Relaxed structures: TiSe

A uniaxial stress strained TiSe along [100]. Positive strain is tensile. The atoms and the rest of the lattice relaxed, so that the only stress is the imposed one.

TiSe (Pnma), +0.8% uniaxial strain along [100], relaxed in PBEsol (VASP):
{"group": "Pnma", "cell": {"a": 6.453, "b": 3.402, "c": 6.149}, "sites": [["Se", "4c", 0.2166, 0.25, 0.4224], ["Ti", "4c", 0.0067, 0.25, 0.804]]}

TiSe (Pnma), +1.6% uniaxial strain along [100], relaxed in PBEsol (VASP):
{"group": "Pnma", "cell": {"a": 6.504, "b": 3.394, "c": 6.123}, "sites": [["Se", "4c", 0.2178, 0.25, 0.4224], ["Ti", "4c", 0.0066, 0.25, 0.8031]]}

TiSe (Pnma), +2.4% uniaxial strain along [100], relaxed in PBEsol (VASP):
{"group": "Pnma", "cell": {"a": 6.556, "b": 3.387, "c": 6.096}, "sites": [["Se", "4c", 0.2192, 0.25, 0.4223], ["Ti", "4c", 0.0065, 0.25, 0.8019]]}

TiSe (Pnma), +2.4% uniaxial strain along [100], other dimensions held, relaxed in PBEsol (VASP):
{"group": "Pnma", "cell": {"a": 6.556, "b": 3.41, "c": 6.175}, "sites": [["Se", "4c", 0.2185, 0.25, 0.4222], ["Ti", "4c", 0.0063, 0.25, 0.8037]]}
